Relaxed structures: NbP

In NbP, a fraction x of the P atoms was replaced by As. Every composition used one cell of 16 atoms with 8 of these sites, and the atoms and the lattice relaxed.

Nb4AsP3 (P1), relaxed in PBE (VASP):
16
Lattice="-1.6806 -1.6952 5.754 6.7244 0.0001 0.0006 0.0001 6.7806 -0.0001" pbc="T T T"
Nb 1.682 1.734 0.027
Nb 5.044 1.657 0.027
Nb 1.682 5.047 0.027
Nb 5.044 5.124 0.027
P 0.014 0 0.949
P 3.349 0 0.949
P -0.013 3.391 0.949
P 3.376 3.39 0.949
Nb 1.681 3.39 2.85
Nb 1.681 0 2.852
Nb 5.043 0 2.85
Nb 5.043 3.39 2.852
P 0 1.695 3.815
As 3.362 1.695 3.844
As 0 5.085 3.844
P 3.362 5.086 3.816

NbAs (Cc), relaxed in PBE (VASP):
{"group": "Cc", "cell": {"a": 4.91, "b": 4.91, "c": 6.37, "beta": 112.66}, "sites": [["As", "4a", 0.2928, 0.375, 0.3355], ["Nb", "4a", 0.3746, 0.1249, 0.9992]]}
